Relaxed structures: Sr

In pure Sr, a fraction x of the Sr atoms was replaced by Ca. Every composition used one cell of 8 atoms, and the atoms and the lattice relaxed.

Sr3Ca (P63/mmc), relaxed in PBEsol:
{"group": "P6_3/mmc", "cell": {"a": 8.2, "c": 6.765}, "sites": [["Ca", "2d", "1/3", "2/3", 0.75], ["Sr", "6h", 0.1684, 0.3367, 0.25]]}

SrCa (Pmma), relaxed in PBEsol:
{"group": "Pmma", "cell": {"a": 6.636, "b": 4.011, "c": 6.951}, "sites": [["Ca", "2f", 0.25, 0.5, 0.837], ["Sr", "2e", 0.25, 0, 0.3298]]}
